Relaxed structures: PtNi3Si4

Shear strain was applied to PtNi3Si4 between [100] and [010]. The strain is the decrease of the right angle between them, in hundredths of a radian. Indices refer to the conventional cell of the ordered crystal (Pm). Only the atoms relaxed in the strained cells.

PtNi3Si4 (Pm), relaxed in rVV10 (VASP):
{"group": "Pm", "cell": {"a": 5.323, "b": 3.441, "c": 5.828, "beta": 90.23}, "sites": [["Ni", "1a", 0.0034, 0, 0.8135], ["Ni", "1b", 0.497, 0.5, 0.302], ["Ni", "1b", 0.9904, 0.5, 0.1917], ["Pt", "1a", 0.5031, 0, 0.6887], ["Si", "1a", 0.1733, 0, 0.406], ["Si", "1a", 0.6889, 0, 0.0924], ["Si", "1b", 0.309, 0.5, 0.9336], ["Si", "1b", 0.8349, 0.5, 0.5722]]}

PtNi3Si4 (Pm), +1.12% shear strain between [100] and [010], relaxed in PBE (GPAW):
8
Lattice="5.2859 0.0296 -0.0001 0.0192 3.435 0 -0.022 -0.0001 5.761" pbc="T T T"
Si 3.631 0.021 0.541
Ni 5.235 1.745 1.097
Ni 2.623 1.736 1.751
Si 0.926 3.435 2.326
Si 4.411 1.741 3.308
Pt 2.65 0.015 3.961
Ni 0.025 3.434 4.692
Si 1.63 1.73 5.368

PtNi3Si4 (Pm), +1.12% shear strain between [100] and [010], relaxed in rVV10 (VASP):
8
Lattice="5.3225 0.0296 -0.0006 0.0194 3.4411 0 -0.0227 -0.0001 5.8286" pbc="T T T"
Si 3.665 0.022 0.538
Ni 5.277 1.749 1.117
Ni 2.648 1.74 1.76
Si 0.932 3.441 2.366
Si 4.441 1.744 3.334
Pt 2.681 3.456 4.014
Ni 0.019 3.44 4.741
Si 1.633 1.733 5.442

PtNi3Si4 (Pm), +1.12% shear strain between [100] and [010], relaxed in LDA (SIESTA):
8
Lattice="5.1815 0.0292 -0.0006 0.0189 3.3871 0 -0.0222 -0.0001 5.6276" pbc="T T T"
Si 3.558 0.021 0.549
Ni 5.117 1.72 1.065
Ni 2.563 1.711 1.719
Si 0.908 3.387 2.241
Si 4.338 1.717 3.245
Pt 2.606 0.016 3.858
Ni 0.012 0 4.591
Si 1.591 1.707 5.239

PtNi3Si4 (Pm), +2.25% shear strain between [100] and [010], relaxed in PBE (GPAW):
8
Lattice="5.2859 0.0594 -0.0001 0.0387 3.435 0 -0.022 -0.0002 5.761" pbc="T T T"
Si 3.631 0.043 0.541
Ni 5.245 1.773 1.096
Ni 2.634 1.755 1.751
Si 0.944 3.434 2.327
Si 4.421 1.765 3.308
Pt 2.65 0.03 3.961
Ni 0.044 3.434 4.691
Si 1.641 1.743 5.369

PtNi3Si4 (Pm), +2.25% shear strain between [100] and [010], relaxed in rVV10 (VASP):
8
Lattice="5.3225 0.0595 -0.0006 0.0389 3.4411 0 -0.0227 -0.0002 5.8286" pbc="T T T"
Si 3.664 0.044 0.538
Ni 5.287 1.777 1.116
Ni 2.659 1.76 1.76
Si 0.95 3.44 2.367
Si 4.451 1.768 3.334
Pt 2.7 3.47 4.014
Ni 0.038 3.439 4.741
Si 1.644 1.745 5.443

PtNi3Si4 (Pm), +2.25% shear strain between [100] and [010], relaxed in LDA (SIESTA):
8
Lattice="5.1815 0.0586 -0.0006 0.0379 3.3871 0 -0.0222 -0.0002 5.6276" pbc="T T T"
Si 3.558 0.041 0.549
Ni 5.127 1.747 1.065
Ni 2.573 1.729 1.719
Si 0.926 3.386 2.242
Si 4.348 1.741 3.244
Pt 2.605 0.032 3.857
Ni 0.05 3.387 4.591
Si 1.601 1.72 5.24

PtNi3Si4 (Pm), +3.38% shear strain between [100] and [010], relaxed in PBE (GPAW):
8
Lattice="5.2859 0.0893 -0.0001 0.0581 3.435 0 -0.022 -0.0004 5.761" pbc="T T T"
Si 3.631 0.064 0.54
Ni 5.255 1.801 1.096
Ni 2.645 1.774 1.751
Si 0.962 3.434 2.328
Si 4.431 1.789 3.307
Pt 2.649 0.045 3.961
Ni 0.063 3.433 4.691
Si 1.652 1.756 5.37

PtNi3Si4 (Pm), +3.38% shear strain between [100] and [010], relaxed in rVV10 (VASP):
8
Lattice="5.3225 0.0894 -0.0006 0.0585 3.4411 0 -0.0227 -0.0004 5.8286" pbc="T T T"
Si 3.664 0.067 0.537
Ni 5.297 1.805 1.115
Ni 2.67 1.78 1.76
Si 0.968 3.439 2.368
Si 4.461 1.792 3.333
Pt 2.719 3.485 4.013
Ni 0.057 3.438 4.741
Si 1.655 1.758 5.444

PtNi3Si4 (Pm), +3.38% shear strain between [100] and [010], relaxed in LDA (SIESTA):
8
Lattice="5.1815 0.088 -0.0006 0.0569 3.3871 0 -0.0222 -0.0004 5.6276" pbc="T T T"
Si 3.558 0.062 0.548
Ni 5.137 1.773 1.064
Ni 2.584 1.747 1.719
Si 0.943 3.384 2.243
Si 4.358 1.764 3.244
Pt 2.605 0.048 3.857
Ni 0.068 3.387 4.591
Si 1.612 1.733 5.241
